Relaxed structures: CrCo3Tl2Se4

In CrCo3Tl2Se4, every Co atom was replaced by Fe, Ni or Zn. Each began in the structure of CrCo3Tl2Se4, and the atoms and the lattice relaxed within its symmetry.

CrZn3Tl2Se4 (P-4m2), held on the lattice of CrCo3Tl2Se4, spin-polarized, relaxed in rev-vdW-DF2 (VASP):
{"group": "P-4m2", "cell": {"a": 3.854, "c": 13.619}, "sites": [["Cr", "1b", 0.5, 0.5, 0], ["Se", "2g", 0, 0.5, 0.6188], ["Se", "2g", 0, 0.5, 0.8784], ["Tl", "2g", 0, 0.5, 0.2355], ["Zn", "1a", 0, 0, 0], ["Zn", "1c", 0.5, 0.5, 0.5], ["Zn", "1d", 0, 0, 0.5]]}
